Computed properties of Ti2SnSi3C6 (P1)

Ti2SnSi3C6 was derived from GeSi2C3 (Cm; itself made from C by substitution) by replacing 25% of the Si by Sn in an ordered pattern, then replacing Ge by Ti.

Method
Structure relaxed by r2SCAN in a DFT program. Relaxed separately: the hybrid HSE06 and PBEsol.

Computing times, on virtual CPUs of a shared AMD EPYC server
Method | k-points | One run
r2SCAN | 7×7×6 | 2.6 min on 1 CPU
PBEsol | 7×7×6 | 1.8 min on 1 CPU
HSE06 | 7×7×6 | 1.9 min on 6 CPUs
HSEsol | 7×7×6 | 2.7 min on 6 CPUs
One run is the wall time to compute the 12-atom cell from scratch, at fixed geometry with those k-points, plus any analysis of its bands, orbitals and charges, which differs between methods.

The formation energy's elemental references include diamond-cubic C. The density of states is a broadened average over interpolated bands, and can be 20% or more from the value at the Fermi level itself. A review of the runs doubts the band gap from HSE06 and HSEsol, as this method may have relaxed the cell to another structure than the given one.

Structure
data_Ti2SnSi3C6
_symmetry_space_group_name_H-M 'P1'
_symmetry_Int_Tables_number 1
_cell_length_a 5.464
_cell_length_b 5.76
_cell_length_c 5.771
_cell_angle_alpha 99.26
_cell_angle_beta 103
_cell_angle_gamma 118.26
loop_
_atom_site_label
_atom_site_fract_x
_atom_site_fract_y
_atom_site_fract_z
C1 0.9799 0.0242 0.0478
C2 0.4578 0.4985 0.4841
C3 0.2433 0.8171 0.5222
C4 0.6699 0.2838 0.0714
C5 0.7151 0.0306 0.082
C6 0.2386 0.5578 0.5606
Sn1 0.8941 0.8728 0.6427
Si1 0.3704 0.334 0.1483
Si2 0.3497 0.6634 0.9335
Si3 0.8344 0.2372 0.427
Ti1 0.0005 0.7022 0.1511
Ti2 0.4964 0.2284 0.6794

Stability
In r2SCAN it is unstable against its elements.

Properties
Band gap (eV): r2SCAN gives 0.15, HSE06 gives 0.70, PBEsol gives 0.00
Formation energy (eV/atom): r2SCAN gives 0.398, HSE06 gives 0.438, PBEsol gives 0.419
Volume per atom (Å³): r2SCAN gives 12.34, HSE06 gives 12.35, PBEsol gives 12.10
Density of states within 0.4 eV of E_F (states/eV per atom): PBEsol gives 0.26

The r2SCAN gap is so narrow that the bands may be crossed or inverted. The machine-learned potential SevenNet-l3i5 has no result, as it relaxes the crystal to another structure.